Relaxed structures: ZnGeAs2

Biaxial strain was applied to ZnGeAs2 in the (100) plane. Positive strain is tensile. The atoms and the rest of the lattice relaxed, so that the only stress is the imposed one.

ZnGeAs2 (I-42d), relaxed in HSE06 (VASP):
{"group": "I-42d", "cell": {"a": 5.694, "c": 11.208}, "sites": [["As", "8d", 0.246, 0.75, 0.625], ["Ge", "4b", 0, 0, 0.5], ["Zn", "4a", 0, 0, 0]]}

ZnGeAs2 (I-42d), +1% biaxial strain in the (100) plane, relaxed in HSE06 (VASP):
{"group": "I2_12_12_1", "cell": {"a": 5.643, "b": 5.751, "c": 11.32}, "sites": [["As", "4a", 0.247, 0, 0.25], ["As", "4b", 0.25, 0.495, 0], ["Ge", "4c", 0, 0.25, 0.1253], ["Zn", "4c", 0, 0.25, 0.6246]]}

ZnGeAs2 (I-42d), +1% biaxial strain in the (100) plane, relaxed in PBEsol (Quantum ESPRESSO):
{"group": "I2_12_12_1", "cell": {"a": 5.603, "b": 5.715, "c": 11.305}, "sites": [["As", "4a", 0.2475, 0, 0.75], ["As", "4b", 0.25, 0.4998, 0.5], ["Ge", "4c", 0, 0.25, 0.1253], ["Zn", "4c", 0, 0.25, 0.6245]]}

ZnGeAs2 (I-42d), +1% biaxial strain in the (100) plane, relaxed in r2SCAN (VASP):
{"group": "I2_12_12_1", "cell": {"a": 5.623, "b": 5.731, "c": 11.319}, "sites": [["As", "4a", 0.2499, 0, 0.75], ["As", "4b", 0.25, 0.4981, 0], ["Ge", "4c", 0, 0.25, 0.1252], ["Zn", "4c", 0, 0.25, 0.6247]]}

ZnGeAs2 (I-42d), +2% biaxial strain in the (100) plane, relaxed in HSE06 (VASP):
{"group": "I2_12_12_1", "cell": {"a": 5.592, "b": 5.808, "c": 11.432}, "sites": [["As", "4a", 0.248, 0, 0.25], ["As", "4b", 0.25, 0.494, 0], ["Ge", "4c", 0, 0.25, 0.1255], ["Zn", "4c", 0, 0.25, 0.6241]]}

ZnGeAs2 (I-42d), +2% biaxial strain in the (100) plane, relaxed in PBEsol (Quantum ESPRESSO):
{"group": "I2_12_12_1", "cell": {"a": 5.548, "b": 5.771, "c": 11.417}, "sites": [["As", "4a", 0.2462, 0, 0.75], ["As", "4b", 0.25, 0.4992, 0], ["Ge", "4c", 0, 0.25, 0.1256], ["Zn", "4c", 0, 0.25, 0.6241]]}

ZnGeAs2 (I-42d), +2% biaxial strain in the (100) plane, relaxed in r2SCAN (VASP):
{"group": "I2_12_12_1", "cell": {"a": 5.572, "b": 5.787, "c": 11.432}, "sites": [["As", "4a", 0.2489, 0, 0.75], ["As", "4b", 0.25, 0.4973, 0], ["Ge", "4c", 0, 0.25, 0.1254], ["Zn", "4c", 0, 0.25, 0.6243]]}

ZnGeAs2 (I-42d), +3% biaxial strain in the (100) plane, relaxed in HSE06 (VASP):
{"group": "I2_12_12_1", "cell": {"a": 5.541, "b": 5.865, "c": 11.544}, "sites": [["As", "4a", 0.2491, 0, 0.25], ["As", "4b", 0.25, 0.493, 0], ["Ge", "4c", 0, 0.25, 0.1258], ["Zn", "4c", 0, 0.25, 0.6238]]}

ZnGeAs2 (I-42d), +3% biaxial strain in the (100) plane, relaxed in PBEsol (Quantum ESPRESSO):
{"group": "I2_12_12_1", "cell": {"a": 5.491, "b": 5.828, "c": 11.528}, "sites": [["As", "4a", 0.2449, 0, 0.75], ["As", "4b", 0.25, 0.4982, 0], ["Ge", "4c", 0, 0.25, 0.1258], ["Zn", "4c", 0, 0.25, 0.6237]]}

ZnGeAs2 (I-42d), +3% biaxial strain in the (100) plane, relaxed in r2SCAN (VASP):
{"group": "I2_12_12_1", "cell": {"a": 5.519, "b": 5.844, "c": 11.544}, "sites": [["As", "4a", 0.2477, 0, 0.75], ["As", "4b", 0.25, 0.4963, 0], ["Ge", "4c", 0, 0.25, 0.1257], ["Zn", "4c", 0, 0.25, 0.624]]}

ZnGeAs2 (I-42d), +3% biaxial strain in the (100) plane, other dimensions held, relaxed in HSE06 (VASP):
{"group": "I2_12_12_1", "cell": {"a": 5.694, "b": 5.865, "c": 11.544}, "sites": [["As", "4a", 0.2464, 0, 0.25], ["As", "4b", 0.25, 0.4933, 0], ["Ge", "4c", 0, 0.25, 0.1254], ["Zn", "4c", 0, 0.25, 0.6244]]}

ZnGeAs2 (I-42d), +3% biaxial strain in the (100) plane, other dimensions held, relaxed in PBEsol (Quantum ESPRESSO):
{"group": "I2_12_12_1", "cell": {"a": 5.658, "b": 5.828, "c": 11.528}, "sites": [["As", "4a", 0.2477, 0, 0.75], ["As", "4b", 0.25, 0.4988, 0], ["Ge", "4c", 0, 0.25, 0.1254], ["Zn", "4c", 0, 0.25, 0.6243]]}

ZnGeAs2 (I-42d), +3% biaxial strain in the (100) plane, other dimensions held, relaxed in r2SCAN (VASP):
{"group": "I2_12_12_1", "cell": {"a": 5.674, "b": 5.844, "c": 11.544}, "sites": [["As", "4a", 0.2498, 0, 0.25], ["As", "4b", 0.25, 0.4967, 0], ["Ge", "4c", 0, 0.25, 0.1253], ["Zn", "4c", 0, 0.25, 0.6244]]}
